Relaxed structures: Sr2PdNi3Sn4

One point defect at a time was put into Sr2PdNi3Sn4: Sr vacancy; Ni-on-Sn antisite (site 3 of 3). The perfect cell has 30 atoms. Its lattice was held, and the atoms relaxed.

Sr2PdNi3Sn4 (P-4m2), relaxed in r2SCAN:
{"group": "P-4m2", "cell": {"a": 4.553, "c": 10.281}, "sites": [["Ni", "1a", 0, 0, 0], ["Ni", "2g", 0, 0.5, 0.3769], ["Pd", "1b", 0.5, 0.5, 0], ["Sn", "1c", 0.5, 0.5, 0.5], ["Sn", "1d", 0, 0, 0.5], ["Sn", "2g", 0, 0.5, 0.1277], ["Sr", "2g", 0, 0.5, 0.7548]]}

Sr2PdNi3Sn4 (P-4m2), relaxed in PBEsol:
{"group": "P-4m2", "cell": {"a": 4.516, "c": 10.198}, "sites": [["Ni", "1a", 0, 0, 0], ["Ni", "2g", 0, 0.5, 0.3768], ["Pd", "1b", 0.5, 0.5, 0], ["Sn", "1c", 0.5, 0.5, 0.5], ["Sn", "1d", 0, 0, 0.5], ["Sn", "2g", 0, 0.5, 0.1288], ["Sr", "2g", 0, 0.5, 0.7549]]}

Sr2PdNi3Sn4 (P-4m2), relaxed in r2SCAN+rVV10:
{"group": "P-4m2", "cell": {"a": 4.53, "c": 10.237}, "sites": [["Ni", "1a", 0, 0, 0], ["Ni", "2g", 0, 0.5, 0.3768], ["Pd", "1b", 0.5, 0.5, 0], ["Sn", "1c", 0.5, 0.5, 0.5], ["Sn", "1d", 0, 0, 0.5], ["Sn", "2g", 0, 0.5, 0.1283], ["Sr", "2g", 0, 0.5, 0.7547]]}

A neutral Sr vacancy in Sr2PdNi3Sn4 (P-4m2), 30-atom cell, relaxed in r2SCAN:
29
Lattice="4.553 4.553 0 -9.1061 4.553 0 0 0 10.2811" pbc="T T T"
Pd -2.25 2.169 0.029
Pd 2.25 2.384 0.029
Ni 0.107 4.534 0.015
Ni -4.553 4.553 0.001
Ni 4.446 4.572 0.015
Pd -2.277 6.83 0.008
Sn -2.179 4.482 1.271
Sn -6.927 4.624 1.271
Sn 2.277 4.553 1.487
Sr -4.583 2.325 2.504
Sr -4.523 6.781 2.504
Ni -6.792 4.515 3.835
Ni -2.314 4.592 3.835
Ni 2.277 4.553 3.976
Sn -2.243 2.313 5.077
Sn -0.037 4.522 5.07
Sn -9.069 4.584 5.07
Sn -6.863 6.793 5.077
Sn -4.553 4.553 5.16
Sn -2.277 6.83 5.159
Ni 0 2.277 6.397
Ni -4.567 6.843 6.414
Ni 0.014 6.816 6.414
Sr 2.277 4.553 7.699
Sr -2.269 4.55 7.783
Sr -6.837 4.556 7.783
Sn -4.53 2.269 9
Sn 0 2.277 8.969
Sn -4.576 6.837 9

A neutral Sr vacancy in Sr2PdNi3Sn4 (P-4m2), 30-atom cell, relaxed in PBEsol:
29
Lattice="4.516 4.516 0 -9.0321 4.516 0 0 0 10.1979" pbc="T T T"
Pd -2.243 2.105 0.022
Pd 2.243 2.411 0.022
Ni -4.516 4.516 0.003
Ni 0.153 4.51 0.008
Ni 4.363 4.522 0.008
Pd -2.258 6.774 0.018
Sn -2.13 4.418 1.247
Sn -6.902 4.614 1.247
Sn 2.258 4.516 1.545
Sr -4.558 2.323 2.473
Sr -4.474 6.709 2.473
Ni -6.728 4.471 3.783
Ni -2.304 4.562 3.783
Ni 2.258 4.516 3.995
Sn -2.231 2.308 5.038
Sn -8.982 4.542 5.029
Sn -0.051 4.49 5.029
Sn -6.801 6.724 5.038
Sn -4.516 4.516 5.12
Sn -2.258 6.774 5.116
Ni 0 2.258 6.352
Ni -4.526 6.786 6.363
Ni 0.01 6.762 6.363
Sr 2.258 4.516 7.623
Sr -6.783 4.521 7.729
Sr -2.249 4.511 7.729
Sn -4.5 2.257 8.91
Sn 0 2.258 8.897
Sn -4.532 6.775 8.91

A neutral Sr vacancy in Sr2PdNi3Sn4 (P-4m2), 30-atom cell, relaxed in r2SCAN+rVV10:
29
Lattice="4.5301 4.5301 0 -9.0601 4.5301 0 0 0 10.2372" pbc="T T T"
Pd -2.235 2.147 0.03
Pd 2.235 2.383 0.03
Ni -4.53 4.53 0.003
Ni 0.117 4.507 0.015
Ni 4.413 4.553 0.015
Pd -2.265 6.795 0.011
Sn -2.159 4.452 1.268
Sn -6.902 4.608 1.268
Sn 2.265 4.53 1.502
Sr -4.563 2.318 2.492
Sr -4.497 6.742 2.492
Ni -6.755 4.49 3.812
Ni -2.305 4.57 3.812
Ni 2.265 4.53 3.971
Sn -0.041 4.5 5.047
Sn -9.019 4.56 5.047
Sn -2.233 2.305 5.054
Sn -4.53 4.53 5.139
Sn -6.827 6.755 5.054
Sn -2.265 6.795 5.137
Ni 0 2.265 6.369
Ni -4.544 6.809 6.389
Ni 0.014 6.781 6.389
Sr 2.265 4.53 7.657
Sr -6.801 4.532 7.751
Sr -2.259 4.528 7.751
Sn 0 2.265 8.919
Sn -4.506 2.256 8.957
Sn -4.554 6.805 8.957

A neutral Ni-on-Sn antisite (site 3 of 3) in Sr2PdNi3Sn4 (P-4m2), 30-atom cell, relaxed in r2SCAN:
30
Lattice="4.553 4.553 0 -9.1061 4.553 0 0 0 10.2811" pbc="T T T"
Ni -4.553 4.553 0.041
Pd -2.277 6.83 0.022
Sn 2.277 4.553 1.239
Sn -2.267 4.501 1.273
Sn -6.839 4.605 1.273
Sr -4.544 6.832 2.504
Sr -0.009 6.828 2.504
Sr 0 2.277 2.557
Ni 2.277 4.553 3.832
Ni -6.817 4.54 3.864
Ni -2.289 4.566 3.864
Sn -2.309 2.281 5.137
Sn -0.003 4.586 5.141
Sn -6.797 6.825 5.137
Sn -4.55 9.073 5.141
Sn -4.553 4.553 5.203
Sn -2.277 6.83 5.201
Ni 0 2.277 6.361
Ni -4.545 2.275 6.534
Ni -4.561 6.831 6.534
Sr -2.229 4.522 7.832
Sr -6.877 4.584 7.832
Sr 2.277 4.553 7.789
Ni 0 2.277 8.63
Sn 0.121 6.75 9.17
Sn -4.674 6.909 9.17
Ni -0.001 0.317 10.176
Pd -1.907 2.261 10.181
Pd 1.907 2.292 10.181
Ni 0.001 4.236 10.176

A neutral Ni-on-Sn antisite (site 3 of 3) in Sr2PdNi3Sn4 (P-4m2), 30-atom cell, relaxed in PBEsol:
30
Lattice="4.516 4.516 0 -9.0321 4.516 0 0 0 10.1979" pbc="T T T"
Ni -4.516 4.516 0.038
Pd -2.258 6.774 0.02
Sn 2.258 4.516 1.235
Sn -2.246 4.466 1.275
Sn -6.786 4.567 1.275
Sr 0 2.258 2.534
Sr -4.507 6.772 2.481
Sr -0.009 6.776 2.481
Ni -6.757 4.498 3.832
Ni -2.275 4.534 3.832
Ni 2.258 4.516 3.795
Sn -2.292 2.262 5.091
Sn -0.003 4.55 5.095
Sn -6.74 6.77 5.091
Sn -4.513 8.998 5.095
Sn -4.516 4.516 5.168
Sn -2.258 6.774 5.166
Ni 0 2.258 6.298
Ni -4.508 2.255 6.492
Ni -4.524 6.778 6.492
Sr 2.258 4.516 7.727
Sr -2.206 4.48 7.774
Sr -6.826 4.552 7.774
Ni 0 2.258 8.55
Sn 0.124 6.689 9.092
Sn -4.64 6.859 9.092
Ni 0.002 0.32 10.088
Pd -1.892 2.245 10.098
Pd 1.892 2.271 10.098
Ni -0.002 4.196 10.088

A neutral Ni-on-Sn antisite (site 3 of 3) in Sr2PdNi3Sn4 (P-4m2), 30-atom cell, relaxed in r2SCAN+rVV10:
30
Lattice="4.5301 4.5301 0 -9.0601 4.5301 0 0 0 10.2372" pbc="T T T"
Ni -4.53 4.53 0.039
Pd -2.265 6.795 0.021
Sn 2.265 4.53 1.239
Sn -2.255 4.478 1.274
Sn -6.805 4.582 1.274
Sr 0 2.265 2.549
Sr -4.522 6.798 2.493
Sr -0.009 6.792 2.493
Ni -6.782 4.516 3.846
Ni -2.278 4.544 3.846
Ni 2.265 4.53 3.815
Sn -2.298 2.27 5.116
Sn -0.003 4.563 5.119
Sn -6.762 6.791 5.116
Sn -4.527 9.027 5.119
Sn -4.53 4.53 5.18
Sn -2.265 6.795 5.179
Ni 0 2.265 6.334
Ni -4.523 2.264 6.511
Ni -4.537 6.797 6.511
Sr -2.22 4.501 7.797
Sr 2.265 4.53 7.753
Sr -6.84 4.559 7.797
Ni 0 2.265 8.59
Sn 0.121 6.715 9.127
Sn -4.651 6.875 9.127
Ni 0 0.312 10.13
Pd -1.898 2.25 10.136
Pd 1.898 2.28 10.136
Ni 0 4.218 10.13
